Relaxed structures: FeRh4

In FeRh4, one Fe atom in 5 was replaced by Co, Ni or Os. All runs used one cell of 25 atoms, in which the atoms and the lattice relaxed.

FeRh4 (I4/mmm), spin-polarized, not the ground state, relaxed in r2SCAN:
{"group": "I4/mmm", "cell": {"a": 2.696, "c": 18.598}, "sites": [["Fe", "2a", 0, 0, 0], ["Rh", "4e", 0, 0, 0.1998], ["Rh", "4e", 0, 0, 0.4033]]}

Co substituting for Fe in FeRh4 (I4/mmm), 1 in 5, spin-polarized, not the ground state, relaxed in r2SCAN:
{"group": "I4/m", "cell": {"a": 6.026, "c": 18.566}, "sites": [["Co", "2a", 0, 0, 0], ["Fe", "8h", 0.1155, 0.3041, 0.5], ["Rh", "4e", 0, 0, 0.1995], ["Rh", "4e", 0, 0, 0.4057], ["Rh", "16i", 0.0991, 0.2992, 0.3002], ["Rh", "16i", 0.0996, 0.3008, 0.0967]]}

Co substituting for Fe in FeRh4 (I4/mmm), 1 in 5, spin-polarized, not the ground state, relaxed in PBEsol:
{"group": "I4/m", "cell": {"a": 5.952, "c": 18.418}, "sites": [["Co", "2a", 0, 0, 0], ["Fe", "8h", 0.1047, 0.3032, 0.5], ["Rh", "4e", 0, 0, 0.1991], ["Rh", "4e", 0, 0, 0.4058], ["Rh", "16i", 0.0992, 0.2999, 0.3009], ["Rh", "16i", 0.1002, 0.2999, 0.0949]]}

Ni substituting for Fe in FeRh4 (I4/mmm), 1 in 5, spin-polarized, not the ground state, relaxed in r2SCAN:
{"group": "I4/m", "cell": {"a": 6.039, "c": 18.458}, "sites": [["Fe", "8h", 0.1149, 0.3037, 0.5], ["Ni", "2a", 0, 0, 0], ["Rh", "4e", 0, 0, 0.1993], ["Rh", "4e", 0, 0, 0.4061], ["Rh", "16i", 0.0979, 0.2994, 0.3003], ["Rh", "16i", 0.0997, 0.301, 0.096]]}

Ni substituting for Fe in FeRh4 (I4/mmm), 1 in 5, spin-polarized, not the ground state, relaxed in PBEsol:
{"group": "I4/m", "cell": {"a": 5.959, "c": 18.392}, "sites": [["Fe", "8h", 0.1034, 0.3033, 0.5], ["Ni", "2a", 0, 0, 0], ["Rh", "4e", 0, 0, 0.199], ["Rh", "4e", 0, 0, 0.4059], ["Rh", "16i", 0.0987, 0.3, 0.301], ["Rh", "16i", 0.1008, 0.3001, 0.0951]]}

Os substituting for Fe in FeRh4 (I4/mmm), 1 in 5, spin-polarized, not the ground state, relaxed in r2SCAN:
{"group": "I4/m", "cell": {"a": 6.016, "c": 18.738}, "sites": [["Fe", "8h", 0.1081, 0.3005, 0.5], ["Os", "2a", 0, 0, 0], ["Rh", "4e", 0, 0, 0.2007], ["Rh", "4e", 0, 0, 0.4033], ["Rh", "16i", 0.0986, 0.3002, 0.2999], ["Rh", "16i", 0.0997, 0.3018, 0.0969]]}

Os substituting for Fe in FeRh4 (I4/mmm), 1 in 5, spin-polarized, not the ground state, relaxed in PBEsol:
{"group": "I4/m", "cell": {"a": 5.952, "c": 18.606}, "sites": [["Fe", "8h", 0.1066, 0.3007, 0.5], ["Os", "2a", 0, 0, 0], ["Rh", "4e", 0, 0, 0.1999], ["Rh", "4e", 0, 0, 0.4053], ["Rh", "16i", 0.0998, 0.2998, 0.3003], ["Rh", "16i", 0.1002, 0.3027, 0.0959]]}
